Crystal record: Ba2AsVN4 (P4mm)

Ba2AsVN4 was derived from Ba2SbVN4 (P4mm; itself made from BaZrN2 by substitution) by replacing Sb by Bi, then replacing Bi by As.

Structure relaxed by PBEsol in the program VASP. Relaxed separately: the machine-learned potential SevenNet-l3i5.

Computing times, on virtual CPUs of a shared Intel Xeon server
Method | k-points | One run
PBEsol (VASP) | 10×10×5 | 2.8 min on 1 CPU
r2SCAN (VASP) | 10×10×5 | 7 min on 1 CPU
HSE06 (VASP) | 5×5×3 | 3.1 min on 16 CPUs
SevenNet-l3i5 | n/a | under 1 s on 1 CPU
One run is the wall time to compute the 8-atom cell from scratch, at fixed geometry with those k-points, plus any analysis of its bands, orbitals and charges, which differs between methods.

A machine-learned potential finds that this structure, once disturbed, distorts and gains at least 171 meV per atom. The density of states is a broadened average over interpolated bands, and can be 20% or more from the value at the Fermi level itself.

The crystal is tetragonal (P4mm). Its primitive cell in POSCAR format:
Ba2AsVN4
1.0
4.0163 0 0
0 4.0163 0
0 0 7.6907
N V As Ba
4 1 1 2
Direct
0 0 0.8241
0.5 0.5 0.1911
0 0.5 0.4879
0.5 0 0.4879
0.5 0.5 0.4125
0 0 0.5875
0 0 0.1845
0.5 0.5 0.8243

At 0 K, SevenNet-l3i5 finds it unstable, with imaginary vibration at the zone centre (down to 264i cm⁻¹).

Property | Method and value
Formation energy (eV/atom) | PBEsol gives −0.662, SevenNet-l3i5 gives −0.515
Volume per atom (Å³) | PBEsol gives 15.51, SevenNet-l3i5 gives 16.24
Density of states at E_F (states/eV per atom) | PBEsol gives 0.18

It has no band gap in PBEsol, and the states at the Fermi level are mainly V d. In GPAW, PBEsol gives a formation energy of −0.583 eV/atom.